Computed properties of VW2CrN4 (P3m1)

VW2CrN4 was derived from VW2MoN4 (P3m1; itself made from MoN by substitution) by rearranging the Mo and W atoms into a pattern of space group P3m1, then replacing Mo by Cr.

We optimised the atoms and lattice with plane-wave PBE in VASP, keeping the symmetry. For comparison we relaxed it with the machine-learned potential MACE-MPA-0.

Computing times, on virtual CPUs of a shared server
Method | k-points | One run
PBE (VASP) | 14×14×3 | 2.1 min on 1 CPU
LAK (VASP) | 14×14×3 | 5.7 min on 1 CPU
MACE-MPA-0 | n/a | under 1 s on 1 CPU
One run is the wall time to compute the 8-atom cell from scratch, at fixed geometry with those k-points, plus any analysis of its bands, orbitals and charges, which differs between methods.

The density of states is a broadened average over interpolated bands, and can be 20% or more from the value at the Fermi level itself. The properties listed below are for a state without spin. Of similar compositions that were left so, about one in seven turned out to have a magnetic state that lies lower, so the missing moment may come from the set-up.

The crystal is trigonal (P3m1). Its primitive cell in JSON:
{"lattice_angstrom": [[1.4032, -2.4304, 0.0], [1.4032, 2.4304, 0.0], [0.0, 0.0, 11.0476]], "species": ["N", "N", "N", "N", "V", "Cr", "W", "W"], "fractional": [[0.3333, 0.6667, 0.36], [0.6667, 0.3333, 0.6333], [0.6667, 0.3333, 0.8846], [0.3333, 0.6667, 0.1277], [0.0, 0.0, 0.0107], [0.0, 0.0, 0.2424], [0.0, 0.0, 0.491], [0.0, 0.0, 0.7592]]}

Property | PBE | MACE-MPA-0
Formation energy (eV/atom) | −0.495 | −0.492
Volume per atom (Å³) | 9.42 | 9.33
Bulk modulus (GPa) | n/a | 363
Density of states at E_F (states/eV per atom) | 0.51 | n/a

It has no band gap in PBE, and the states at the Fermi level are mainly Cr d, V d and W d.

At 0 K, MACE-MPA-0 finds no imaginary vibration in a supercell of 32 atoms.